Tl2CoSiO4 (Pc)

The starting structure is that of Ag2ZnSiO4 (Pc), with Zn replaced by Co, and Ag replaced by Tl.

Method
VASP relaxed the atoms and the lattice in PBE+U, with PBE PAW potentials (O, Si, Co, Tl_d), a 520 eV cutoff, Gaussian smearing of 0.05 eV, U = 3.32 eV on Co d and 5×4×3 k-points along the computed cell's own vectors. r2SCAN was run once at that geometry, with no U, from the same starting spins. The spins are collinear and spin–orbit coupling is left out, so no moment has an orbital part. An atom's moment is the part within a sphere round it, so the atoms' moments needn't add up to the cell's. In a test, such moments on V to Ni lay typically 0.2 to 0.4 μB from measured ordered moments. In a test, a search of spin orders like the one below ended with antiparallel spins for three in four known antiferromagnets, and with parallel ones for seven in eight ferromagnets.

Computing times, on virtual CPUs of a shared Intel Xeon server
Method | k-points | Work | Runs | Total CPU time
PBE+U (VASP) | 5×4×3 | 1 cell of 16 atoms, relaxed | 4 | 68 min
r2SCAN (VASP) | 5×4×3 | 1 cell of 16 atoms, fixed geometry | 1 | 48 min
A total includes any relaxation, mostly from another method's geometry, and further runs for band edges, spin states, other properties or references, whose cells and meshes can differ.

The atoms moved far, or the cell changed much in shape, as it relaxed. So its bonds may not be those of the starting structure. The PBE+U formation energy is against the pure elements, each relaxed by the same method but with no U on Co. It includes the fitted corrections of Wang et al. (2021) that the Materials Project uses: −0.687 eV for each O and −1.638 eV for each Co. In a test on known compounds, such values lay typically 0.05 eV per atom from measured enthalpies, and over 0.18 in one case of ten. It doesn't show whether the crystal is stable against other compounds.

Structure
The crystal is monoclinic, Pc (No. 7), with a = 5.442 Å, b = 5.783 Å, c = 9.649 Å, β = 123.4°. These and the sites are of the conventional cell, and the computed one has 16 atoms.

Element | Site | Position | Spin moment in PBE+U (μB) | Spin moment in r2SCAN (μB)
O | 2a | 0.0064, 0.7425, 0.2044 | 0.04 | 0.06
O | 2a | 0.4207, 0.7486, 0.0665 | 0.04 | 0.06
O | 2a | 0.7716, 0.5092, 0.3515 | 0.05 | 0.06
O | 2a | 0.7817, 0.0284, 0.8580 | 0.04 | 0.06
Si | 2a | 0.7475, 0.7428, 0.2450 | 0.02 | 0.02
Co | 2a | 0.0023, 0.2434, 0.4966 | 2.70 | 2.65
Tl | 2a | 0.5191, 0.2236, 0.9992 | 0.00 | 0.00
Tl | 2a | 0.2698, 0.2805, 0.2498 | 0.00 | 0.00

Results
Net spin moment of the 16-atom cell: PBE+U gives 6.00 μB, r2SCAN gives 6.00 μB
Formation energy: PBE+U gives −1.899 eV/atom
Volume: PBE+U gives 15.84 Å³ per atom

In PBE+U the state given has parallel spins, and a gap at the computed k-points. Its spins started with sizes of 4 μB on Co. The crystal was first relaxed from a start with parallel spins, and one other pattern of signs was then tried at that geometry. The first state is the one given. The other had antiparallel spins that cancel, and lay within 1 meV per atom of Co of it, above or below. So small a difference leaves the true order open. The relaxation kept the symmetry of the atoms and their starting spins. Any distortions of under 0.02 Å were then averaged out.